Relaxed structures: Cd2Hg2Zn3Te7

One point defect at a time was put into Cd2Hg2Zn3Te7: Cd vacancy (site 1 of 2); Te vacancy (site 5 of 7); Cd-on-Hg antisite (site 2 of 2). The perfect cell has 42 atoms. Its lattice was held, and the atoms relaxed.

Cd2Hg2Zn3Te7 (Cm), relaxed in r2SCAN:
{"group": "Cm", "cell": {"a": 7.796, "b": 4.501, "c": 25.979, "beta": 95.74}, "sites": [["Cd", "2a", 0.2864, 0, 0.8593], ["Cd", "2a", 0.4308, 0, 0.2925], ["Hg", "2a", 0.0698, 0.5, 0.7095], ["Hg", "2a", 0.2143, 0.5, 0.1428], ["Te", "2a", 0.0339, 0, 0.1017], ["Te", "2a", 0.1062, 0.5, 0.8186], ["Te", "2a", 0.1786, 0, 0.5357], ["Te", "2a", 0.2506, 0.5, 0.2518], ["Te", "2a", 0.3229, 0, 0.9689], ["Te", "2a", 0.3894, 0.5, 0.6684], ["Te", "2a", 0.4674, 0, 0.4021], ["Zn", "2a", 0.1444, 0, 0.433], ["Zn", "2a", 0.3555, 0.5, 0.5662], ["Zn", "2a", 0.4998, 0.5, 0.9995]]}

Cd2Hg2Zn3Te7 (Cm), relaxed in PBEsol:
{"group": "Cm", "cell": {"a": 7.729, "b": 4.462, "c": 25.72, "beta": 95.75}, "sites": [["Cd", "2a", 0.0692, 0.5, 0.7075], ["Cd", "2a", 0.2135, 0.5, 0.1407], ["Hg", "2a", 0.2857, 0, 0.8572], ["Hg", "2a", 0.4302, 0, 0.2904], ["Te", "2a", 0.0326, 0.5, 0.598], ["Te", "2a", 0.1105, 0, 0.3314], ["Te", "2a", 0.177, 0.5, 0.0311], ["Te", "2a", 0.2494, 0, 0.7481], ["Te", "2a", 0.3214, 0.5, 0.4643], ["Te", "2a", 0.3938, 0, 0.1813], ["Te", "2a", 0.4661, 0.5, 0.8982], ["Zn", "2a", 0.0002, 0, 0.0008], ["Zn", "2a", 0.1446, 0, 0.4339], ["Zn", "2a", 0.3557, 0.5, 0.5672]]}

A neutral Cd vacancy (site 1 of 2) in Cd2Hg2Zn3Te7 (Cm), 42-atom cell, relaxed in r2SCAN:
41
Lattice="0 7.7962 0 6.7517 -3.8981 0 -2.2506 -1.2994 -25.8489" pbc="T T T"
Te 0.002 0.001 -25.082
Te 4.503 0.001 -25.097
Te 2.252 3.9 -25.082
Cd 4.504 0.002 -22.252
Cd 0.002 0 -22.237
Cd 2.252 3.9 -22.237
Te 4.503 -2.595 -21.158
Te 2.255 1.299 -21.158
Te 0 5.197 -21.155
Hg 4.502 -2.597 -18.321
Hg 2.252 1.299 -18.321
Hg -0.001 5.197 -18.315
Te 2.251 -1.299 -17.231
Te 0.001 2.597 -17.231
Te 4.499 2.6 -17.231
Zn 2.246 -1.302 -14.548
Zn -0.003 2.597 -14.547
Zn 4.498 2.597 -14.547
Te -0.004 -0.005 -13.764
Te 4.5 -0.001 -13.765
Te 2.244 3.897 -13.764
Zn 4.552 0.029 -11.051
Zn -0.004 -0.066 -11.05
Zn 2.191 3.927 -11.05
Te 4.497 -2.601 -10.316
Te 2.246 1.297 -10.316
Te -0.005 5.195 -10.208
Cd 4.502 -2.596 -7.407
Cd 2.254 1.299 -7.407
Te 2.016 -1.435 -6.642
Te 4.738 2.465 -6.645
Te 0.002 2.871 -6.645
Hg 2.319 -1.26 -3.914
Hg 0.002 2.524 -3.917
Hg 4.437 2.638 -3.917
Te 0.002 -0.029 -2.714
Te 4.53 0.017 -2.715
Te 2.226 3.914 -2.714
Zn 0.002 0.011 -0.07
Zn 4.494 -0.004 -0.071
Zn 2.261 3.894 -0.07

A neutral Cd vacancy (site 1 of 2) in Cd2Hg2Zn3Te7 (Cm), 42-atom cell, relaxed in PBEsol:
41
Lattice="0 7.7292 0 6.6937 -3.8646 0 -2.2312 -1.2882 -25.5906" pbc="T T T"
Te 4.464 0.001 -24.864
Te 0.001 0.001 -24.844
Te 2.232 3.865 -24.844
Cd 0.001 -0.001 -22.024
Cd 4.466 0.002 -22.043
Cd 2.231 3.866 -22.024
Te 4.464 -2.572 -20.952
Te 2.236 1.287 -20.952
Te -0.002 5.152 -20.946
Hg 4.463 -2.574 -18.139
Hg 2.233 1.288 -18.139
Hg 0 5.153 -18.13
Te 2.233 -1.287 -17.053
Te 0.001 2.573 -17.053
Te 4.46 2.579 -17.053
Zn 2.23 -1.289 -14.387
Zn -0.002 2.573 -14.387
Zn 4.458 2.576 -14.387
Te -0.003 -0.007 -13.605
Te 4.465 0.001 -13.606
Te 2.223 3.866 -13.605
Zn -0.004 -0.072 -10.911
Zn 4.518 0.032 -10.911
Zn 2.167 3.897 -10.911
Te 4.458 -2.579 -10.198
Te 2.227 1.286 -10.198
Te -0.004 5.15 -10.03
Cd 4.464 -2.573 -7.311
Cd 2.235 1.288 -7.311
Te 1.962 -1.443 -6.609
Te 4.734 2.422 -6.611
Te 0.002 2.889 -6.611
Hg 2.278 -1.261 -3.892
Hg 0.002 2.527 -3.894
Hg 4.42 2.603 -3.894
Te 0.002 -0.017 -2.715
Te 4.481 0.01 -2.714
Te 2.217 3.875 -2.715
Zn 0.001 0.011 -0.085
Zn 4.454 -0.005 -0.084
Zn 2.242 3.86 -0.085

A neutral Te vacancy (site 5 of 7) in Cd2Hg2Zn3Te7 (Cm), 42-atom cell, relaxed in r2SCAN:
41
Lattice="0 7.7962 0 6.7517 -3.8981 0 -2.2506 -1.2994 -25.8489" pbc="T T T"
Zn 2.22 -1.317 -25.795
Zn -0.014 2.582 -25.804
Zn 4.48 2.595 -25.804
Te -0.027 -0.007 -24.992
Te 4.476 -0.014 -25.047
Te 2.231 3.878 -24.992
Cd 4.381 -0.069 -22.21
Cd -0.037 0.064 -22.119
Cd 2.287 3.834 -22.119
Te -0.047 5.17 -21.241
Te 4.45 -2.598 -21.011
Te 2.226 1.255 -21.011
Hg -0.46 4.932 -18.488
Hg 3.949 -1.913 -18.104
Hg 2.568 0.478 -18.104
Te 0.102 2.401 -17.426
Te 4.381 2.786 -17.426
Zn 4.589 2.632 -14.852
Zn 0.073 2.658 -14.852
Zn 2.339 -1.248 -14.251
Te 0.069 0.048 -13.929
Te 4.601 0.058 -13.929
Te 2.327 3.934 -13.929
Zn 0.063 0.04 -11.247
Zn 4.582 0.047 -11.241
Zn 2.316 3.933 -11.247
Te 4.567 -2.56 -10.444
Te 2.318 1.337 -10.444
Te 0.068 5.237 -10.434
Cd 4.542 -2.58 -7.581
Cd 2.287 1.326 -7.581
Cd 0.032 5.216 -7.574
Te 2.286 -1.279 -6.537
Te 0.034 2.618 -6.521
Te 4.535 2.619 -6.521
Hg 2.245 -1.303 -3.696
Hg -0.005 2.601 -3.67
Hg 4.5 2.593 -3.67
Te 0 -0.001 -2.622
Te 4.487 -0.008 -2.615
Te 2.25 3.898 -2.622

A neutral Te vacancy (site 5 of 7) in Cd2Hg2Zn3Te7 (Cm), 42-atom cell, relaxed in PBEsol:
41
Lattice="0 7.7292 0 6.6937 -3.8646 0 -2.2312 -1.2882 -25.5906" pbc="T T T"
Zn 2.19 -1.312 -25.526
Zn -0.021 2.556 -25.535
Zn 4.434 2.568 -25.535
Te 4.428 -0.02 -24.787
Te -0.036 -0.01 -24.728
Te 2.205 3.838 -24.728
Cd 4.321 -0.082 -21.98
Cd -0.053 0.061 -21.885
Cd 2.258 3.789 -21.885
Te -0.064 5.116 -21.048
Te 4.396 -2.582 -20.772
Te 2.193 1.233 -20.772
Hg -0.475 4.879 -18.317
Hg 3.937 -1.9 -17.901
Hg 2.555 0.495 -17.901
Te 0.115 2.362 -17.269
Te 4.334 2.783 -17.269
Zn 0.089 2.639 -14.706
Zn 4.561 2.622 -14.706
Zn 2.339 -1.226 -14.174
Te 0.079 0.057 -13.802
Te 4.584 0.07 -13.802
Te 2.32 3.905 -13.802
Zn 0.075 0.04 -11.14
Zn 4.546 0.048 -11.135
Zn 2.304 3.91 -11.14
Te 4.538 -2.534 -10.344
Te 2.306 1.332 -10.344
Te 0.073 5.195 -10.332
Cd 4.504 -2.558 -7.511
Cd 2.268 1.315 -7.511
Cd 0.03 5.17 -7.503
Te 2.266 -1.268 -6.475
Te 0.034 2.595 -6.455
Te 4.496 2.597 -6.455
Hg 2.225 -1.292 -3.663
Hg -0.007 2.577 -3.634
Hg 4.46 2.57 -3.634
Te -0.001 -0.003 -2.591
Te 4.446 -0.009 -2.584
Te 2.228 3.865 -2.591

A neutral Cd-on-Hg antisite (site 2 of 2) in Cd2Hg2Zn3Te7 (Cm), 42-atom cell, relaxed in r2SCAN:
42
Lattice="0 7.7962 0 6.7517 -3.8981 0 -2.2506 -1.2994 -25.8489" pbc="T T T"
Zn 2.251 -1.299 -25.836
Zn 0 2.599 -25.836
Zn 4.501 2.599 -25.836
Te 0 0 -25.046
Te 4.501 0 -25.045
Te 2.251 3.898 -25.045
Cd 0 0 -22.214
Cd 4.502 0 -22.214
Cd 2.251 3.899 -22.214
Te 4.501 -2.599 -21.158
Te 2.251 1.299 -21.161
Te 0 5.198 -21.158
Hg 4.501 -2.599 -18.335
Cd 2.25 1.299 -18.349
Hg 0 5.197 -18.335
Te 2.25 -1.289 -17.279
Te 0.009 2.593 -17.279
Te 4.492 2.593 -17.279
Zn 2.251 -1.301 -14.637
Zn -0.001 2.599 -14.637
Zn 4.502 2.599 -14.636
Te -0.001 0 -13.845
Te 4.502 0 -13.845
Te 2.251 3.899 -13.845
Zn 0 0 -11.193
Zn 4.501 0 -11.193
Zn 2.251 3.898 -11.193
Te 4.501 -2.599 -10.393
Te 2.251 1.299 -10.394
Te 0 5.197 -10.393
Cd 4.501 -2.599 -7.561
Cd 2.25 1.299 -7.562
Cd 0 5.197 -7.561
Te 2.25 -1.299 -6.509
Te 0 2.598 -6.509
Te 4.501 2.598 -6.509
Hg 2.251 -1.299 -3.691
Hg 0 2.599 -3.691
Hg 4.501 2.599 -3.691
Te 0 0 -2.629
Te 4.501 0 -2.629
Te 2.251 3.898 -2.629

A neutral Cd-on-Hg antisite (site 2 of 2) in Cd2Hg2Zn3Te7 (Cm), 42-atom cell, relaxed in PBEsol:
42
Lattice="0 7.7292 0 6.6937 -3.8646 0 -2.2312 -1.2882 -25.5906" pbc="T T T"
Zn 2.231 -1.288 -25.571
Zn 0 2.576 -25.571
Zn 4.462 2.576 -25.571
Te 0 0 -24.796
Te 4.463 0 -24.796
Te 2.231 3.865 -24.796
Cd -0.001 0 -21.993
Cd 4.463 0 -21.992
Cd 2.231 3.866 -21.992
Te 2.231 1.288 -20.953
Te 4.463 -2.576 -20.95
Te 0 5.153 -20.95
Hg 4.463 -2.577 -18.154
Cd 2.231 1.288 -18.168
Hg 0 5.153 -18.154
Te 2.231 -1.277 -17.112
Te 0.009 2.571 -17.112
Te 4.452 2.57 -17.111
Zn 2.231 -1.289 -14.488
Zn 0 2.577 -14.488
Zn 4.463 2.577 -14.488
Te -0.001 0 -13.709
Te 4.463 0 -13.709
Te 2.231 3.866 -13.709
Zn 0 0 -11.074
Zn 4.463 0 -11.074
Zn 2.231 3.865 -11.074
Te 4.462 -2.576 -10.288
Te 2.231 1.288 -10.289
Te 0 5.153 -10.288
Cd 4.462 -2.577 -7.484
Cd 2.231 1.288 -7.486
Cd 0 5.153 -7.484
Te 2.231 -1.288 -6.445
Te 0 2.576 -6.445
Te 4.462 2.576 -6.445
Hg 2.232 -1.288 -3.654
Hg 0.001 2.577 -3.654
Hg 4.463 2.577 -3.654
Te 0 0 -2.604
Te 4.463 0 -2.604
Te 2.231 3.865 -2.604
